Crystal record: Ti2BiSb3 (Fmm2)

The starting structure is a calculated one from the Open Quantum Materials Database.

r2SCAN: meta-GGA DFT (VASP), gave the structure
HSE06: hybrid DFT (VASP), at the r2SCAN geometry
PBEsol: plane-wave DFT (VASP), relaxed for itself
PET-OMAD-S: machine-learned potential, relaxed for itself

Computing times, on virtual CPUs of a shared Intel Xeon server
Method | k-points | One run
r2SCAN (VASP) | 8×8×8 | not given
r2SCAN (GPAW) | 8×8×8 | 5.8 min on 8 CPUs
PBEsol (VASP) | 8×8×8 | not given
r2SCAN+rVV10 (VASP) | 8×8×8 | not given
HSE06 (VASP) | 6×6×6 | not given
HSEsol (VASP) | 6×6×6 | not given
PET-OMAD-S | n/a | under 1 s on 1 CPU
PBEsol+DMFT (w2dynamics) | 8×8×8 | not given
One run is the wall time to compute the 6-atom cell from scratch, at fixed geometry with those k-points, plus any analysis of its bands, orbitals and charges, which differs between methods. HSE06 (VASP) takes its exact exchange from every second k-point along each axis. HSEsol (VASP) takes its exact exchange from every second k-point along each axis. DMFT's k-points and times are for primitive cells, which can have fewer atoms, and one run covers its bands and all the iterations of its loop.

HSE06 tends to make a metal's bands too wide and its moments too large, so a GGA is often nearer to measurement. The density of states is a broadened average over interpolated bands, and can be 20% or more from the value at the Fermi level itself. The k-mesh alone can make changes of about 3% in the density of states, so its trend here is hardly resolved.

{"space_group": "Fmm2 (No. 42)", "abc_angstrom": [5.837, 9.643, 9.526], "angles": [90, 90, 90], "sites": [["Ti", "8b", 0.25, 0.25, 0.0001], ["Sb", "4a", 0, 0, 0.4084], ["Sb", "8c", 0, 0.3482, 0.2507], ["Bi", "4a", 0, 0, 0.0997]]}

Property | r2SCAN | HSE06 | PBEsol | PET-OMAD-S
Formation energy (eV/atom) | −0.347 | n/a | −0.397 | −0.393
Volume per atom (Å³) | 22.34 | n/a | 21.58 | 21.65
Bulk modulus (GPa) | n/a | n/a | n/a | 92
Density of states at E_F (states/eV per atom) | 0.31 | 0.20 | 0.37 | n/a

It has no band gap in r2SCAN, and the states at the Fermi level are mainly Ti d. It has none in HSE06 or HSEsol either. GAM in the program VASP disagrees on the formation energy, giving −0.170 eV/atom. Local-orbital vdW-DF in the program SIESTA disagrees on the formation energy, giving −0.178 eV/atom. Dynamical mean-field theory (PBEsol+DMFT in w2dynamics; U = 3.7 eV and J = 0.57 eV on Ti d; a static U of 2 eV on Sb p) describes the paramagnet at 600 K. Such results depend on U and J, and some true Mott insulators stay metals. The paramagnet is a Fermi liquid. It has a mass enhancement of 1.1 and no large unscreened d moment.

At 0 K, PET-OMAD-S finds no imaginary vibration in a supercell of 48 atoms.